PbCd2F6 (I4/mmm)

The starting structure is that of CdF2 (Fm-3m), with 1/3 of the Cd replaced by Pb in one ordered arrangement.

How was it computed?
PBE: plane-wave DFT (GPAW), gave the structure
HSE06@PBE: hybrid DFT (GPAW), at the PBE geometry
PET-MAD-S 1.6: machine-learned potential, relaxed for itself

Computing times, on virtual CPUs of a shared server
Method | k-points | One run
PBE (GPAW) | 6×6×6 | 4.9 min on 8 CPUs
GLLB-SC (GPAW) | 6×6×6 | 8.2 min on 2 CPUs
HSE06@PBE (GPAW) | 3×3×3 | 10 min on 2 CPUs
PET-MAD-S 1.6 | n/a | under 1 s on 1 CPU
One run is the wall time to compute the 9-atom cell from scratch, at fixed geometry with those k-points, plus any analysis of its bands, orbitals and charges, which differs between methods.

A machine-learned potential finds that this structure, once disturbed, distorts and gains at least 7 meV per atom. The HSE06@PBE k-mesh misses a band edge, which was reached by a step of 0.19 eV along the PBE bands. Spin-orbit coupling is left out of the properties listed below, though the crystal holds Pb.

Where are the atoms?
The crystal is tetragonal (I4/mmm). Its primitive cell in extended XYZ format, in Å:
9
Lattice="0 -3.9621 0 -3.9621 0 0 1.981 -1.981 -8.5693" pbc="T T T"
F 0 -1.981 -6.983
F -1.981 -3.962 -1.586
F 0 -1.981 -1.586
F 0 -1.981 -4.285
F -1.981 -3.962 -4.285
F -1.981 -3.962 -6.983
Cd 0 -3.962 -5.626
Cd -1.981 -1.981 -2.943
Pb 0 0 0

Cd has 8 F at 2.39 to 2.40 Å; Pb has 8 F at 2.54 Å.

What does the calculation predict?
Property | PBE | HSE06@PBE | PET-MAD-S 1.6
Band gap (eV) | 2.56 | 4.03 | n/a
Formation energy (eV/atom) | −2.211 | n/a | −2.520
Volume per atom (Å³) | 14.95 | n/a | 14.32
Bulk modulus (GPa) | n/a | n/a | 96

In PBE the gap is indirect; the valence edge is mainly F p and Pb s.

What is known of its stability?
At 0 K, PET-MAD-S 1.6 finds no imaginary vibration in a supercell of 36 atoms.